Relaxed structures: Ca2YAl9

One point defect at a time was put into Ca2YAl9: Al vacancy (site 1 of 3); Ca-on-Al antisite (site 2 of 3); Al vacancy (site 3 of 3). The perfect cell has 48 atoms. Its lattice was held, and the atoms relaxed.

Ca2YAl9 (R-3m), relaxed in r2SCAN:
{"group": "R-3m", "cell": {"a": 5.574, "c": 26.62}, "sites": [["Al", "3b", 0, 0, 0.5], ["Al", "6c", 0, 0, 0.3348], ["Al", "18h", 0.0048, 0.5024, 0.9186], ["Ca", "6c", 0, 0, 0.1423], ["Y", "3a", 0, 0, 0]]}

Ca2YAl9 (R-3m), relaxed in PBEsol:
{"group": "R-3m", "cell": {"a": 5.553, "c": 26.523}, "sites": [["Al", "3b", 0, 0, 0.5], ["Al", "6c", 0, 0, 0.3348], ["Al", "18h", 0.005, 0.5025, 0.9182], ["Ca", "6c", 0, 0, 0.1421], ["Y", "3a", 0, 0, 0]]}

A neutral Al vacancy (site 1 of 3) in Ca2YAl9 (R-3m), 48-atom cell, relaxed in r2SCAN:
{"group": "R-3m", "cell": {"a": 11.149, "c": 26.62}, "sites": [["Al", "6c", 0, 0, 0.1664], ["Al", "9e", 0, 0.5, 0], ["Al", "18h", 0.0013, 0.5006, 0.8348], ["Al", "18h", 0.082, 0.1641, 0.2488], ["Al", "18h", 0.0833, 0.1666, 0.0859], ["Al", "36i", 0.0027, 0.2522, 0.5811], ["Ca", "6c", 0, 0, 0.3585], ["Ca", "18h", 0.0002, 0.5001, 0.3579], ["Y", "3b", 0, 0, 0.5], ["Y", "9d", 0, 0.5, 0.5]]}

A neutral Al vacancy (site 1 of 3) in Ca2YAl9 (R-3m), 48-atom cell, relaxed in PBEsol:
{"group": "R-3m", "cell": {"a": 11.106, "c": 26.523}, "sites": [["Al", "6c", 0, 0, 0.1659], ["Al", "9e", 0, 0.5, 0], ["Al", "18h", 0.0022, 0.5011, 0.8346], ["Al", "18h", 0.0819, 0.1638, 0.249], ["Al", "18h", 0.0832, 0.1664, 0.0845], ["Al", "36i", 0.0027, 0.2522, 0.5814], ["Ca", "6c", 0, 0, 0.3587], ["Ca", "18h", 0.0008, 0.5004, 0.358], ["Y", "3b", 0, 0, 0.5], ["Y", "9d", 0, 0.5, 0.5]]}

A neutral Ca-on-Al antisite (site 2 of 3) in Ca2YAl9 (R-3m), 48-atom cell, relaxed in r2SCAN:
{"group": "R3m", "cell": {"a": 11.149, "c": 26.62}, "sites": [["Al", "3a", 0, 0, 0.0031], ["Al", "3a", 0, 0, 0.1654], ["Al", "9b", 0.0011, 0.5005, 0.9993], ["Al", "9b", 0.0822, 0.1645, 0.2472], ["Al", "9b", 0.0849, 0.1698, 0.0868], ["Al", "9b", 0.1684, 0.3368, 0.1683], ["Al", "9b", 0.1697, 0.3395, 0.498], ["Al", "9b", 0.1711, 0.0855, 0.92], ["Al", "9b", 0.1718, 0.0859, 0.7461], ["Al", "18c", 0.0022, 0.2512, 0.5816], ["Al", "18c", 0.0885, 0.4186, 0.0847], ["Ca", "3a", 0, 0, 0.3557], ["Ca", "3a", 0, 0, 0.6412], ["Ca", "3a", 0, 0, 0.8319], ["Ca", "9b", 0.1674, 0.3349, 0.9758], ["Ca", "9b", 0.1682, 0.3363, 0.6921], ["Y", "3a", 0, 0, 0.5001], ["Y", "9b", 0.1734, 0.3469, 0.8347]]}

A neutral Ca-on-Al antisite (site 2 of 3) in Ca2YAl9 (R-3m), 48-atom cell, relaxed in PBEsol:
{"group": "R3m", "cell": {"a": 11.106, "c": 26.523}, "sites": [["Al", "3a", 0, 0, 0.0032], ["Al", "3a", 0, 0, 0.1654], ["Al", "9b", 0.0011, 0.5006, 0.9992], ["Al", "9b", 0.0822, 0.1643, 0.2476], ["Al", "9b", 0.085, 0.17, 0.0865], ["Al", "9b", 0.1685, 0.337, 0.1683], ["Al", "9b", 0.1702, 0.3404, 0.4981], ["Al", "9b", 0.1702, 0.0851, 0.7459], ["Al", "9b", 0.1708, 0.0854, 0.9203], ["Al", "18c", 0.0025, 0.2515, 0.5819], ["Al", "18c", 0.0882, 0.4184, 0.0843], ["Ca", "3a", 0, 0, 0.3559], ["Ca", "3a", 0, 0, 0.6408], ["Ca", "3a", 0, 0, 0.8321], ["Ca", "9b", 0.1675, 0.335, 0.9757], ["Ca", "9b", 0.1681, 0.3362, 0.6922], ["Y", "3a", 0, 0, 0.4998], ["Y", "9b", 0.1735, 0.347, 0.8347]]}

A neutral Al vacancy (site 3 of 3) in Ca2YAl9 (R-3m), 48-atom cell, relaxed in r2SCAN:
47
Lattice="5.5744 -3.2184 8.8734 0 -6.4367 -8.8734 5.5744 3.2184 -8.8734" pbc="T T T"
Ca 5.572 -3.224 -13.948
Al 5.579 -0.003 -13.299
Al 6.947 -4.013 -11.054
Al 4.206 -4.01 -11.047
Al 5.566 -1.608 -11.021
Al 5.357 0.126 -9.037
Al 2.839 -4.858 -8.899
Al 8.349 -4.785 -8.904
Y 8.306 -1.577 -8.855
Y 0.046 -6.358 -8.809
Al 5.591 -3.281 -8.836
Y 2.742 -1.688 -8.809
Al 8.365 -6.437 -6.757
Al 5.578 -1.57 -6.789
Al 6.936 0.782 -6.789
Al 2.781 -6.415 -6.696
Al 1.4 -4.027 -6.704
Al 4.159 -4.029 -6.696
Al 6.993 -4.043 -6.688
Al 9.729 -4.037 -6.691
Al 4.197 0.795 -6.689
Ca 5.588 -6.445 -5.072
Ca 2.791 -1.605 -5.075
Ca 8.343 -1.598 -5.108
Al 8.355 -8.042 -4.431
Al 5.583 -3.217 -4.441
Ca 2.808 -4.84 -3.788
Ca 8.369 -4.813 -3.761
Ca 5.583 -0.005 -3.797
Al 4.21 -7.246 -2.166
Al 5.593 -4.85 -2.166
Al 4.162 -2.401 -2.181
Al 2.789 -0.028 -2.173
Al 6.953 -7.233 -2.121
Al 1.388 -2.407 -2.148
Al 6.992 -2.384 -2.131
Al 8.348 -0.036 -2.131
Al 8.536 -1.71 -0.073
Al 5.531 -3.228 -0.031
Al 2.85 -1.592 0.037
Y 5.622 -0.027 0.035
Al 5.519 -6.405 0.051
Al 6.97 -2.417 2.117
Al 5.573 -4.798 2.182
Al 4.211 -2.425 2.186
Al 2.79 -1.618 4.433
Ca 5.566 -3.232 5.112

A neutral Al vacancy (site 3 of 3) in Ca2YAl9 (R-3m), 48-atom cell, relaxed in PBEsol:
47
Lattice="5.553 -3.206 8.8411 0 -6.412 -8.8411 5.553 3.206 -8.8411" pbc="T T T"
Ca 5.55 -3.211 -13.9
Al 4.19 -3.995 -11.017
Al 6.922 -3.998 -11.023
Al 5.532 -1.599 -10.987
Al 5.329 0.13 -9.005
Al 2.829 -4.839 -8.865
Al 8.319 -4.774 -8.876
Y 0.047 -6.335 -8.781
Al 5.567 -3.267 -8.805
Y 2.733 -1.682 -8.781
Y 8.272 -1.57 -8.824
Al 5.556 -1.564 -6.757
Al 6.909 0.779 -6.757
Al 2.769 -6.388 -6.659
Al 8.332 -6.412 -6.724
Al 1.394 -4.011 -6.668
Al 4.14 -4.013 -6.659
Al 6.965 -4.029 -6.656
Al 9.691 -4.023 -6.655
Al 4.184 0.79 -6.646
Ca 5.563 -6.418 -5.059
Ca 2.779 -1.598 -5.059
Ca 8.311 -1.593 -5.096
Al 8.319 -8.009 -4.416
Al 5.563 -3.199 -4.426
Al 11.098 -3.201 -4.397
Al 8.329 1.591 -4.426
Ca 2.792 -4.818 -3.767
Ca 5.565 -0.007 -3.773
Ca 8.335 -4.801 -3.749
Al 4.194 -7.217 -2.171
Al 5.57 -4.833 -2.171
Al 4.147 -2.393 -2.182
Al 2.778 -0.028 -2.176
Al 6.926 -7.205 -2.12
Al 1.375 -2.389 -2.146
Al 6.992 -2.389 -2.139
Al 8.342 -0.051 -2.139
Al 8.501 -1.702 -0.066
Al 5.518 -3.214 -0.035
Al 2.837 -1.585 0.036
Y 5.6 -0.027 0.033
Al 5.494 -6.378 0.051
Al 6.942 -2.407 2.117
Al 5.553 -4.778 2.186
Al 4.196 -2.415 2.185
Ca 5.549 -3.214 5.092
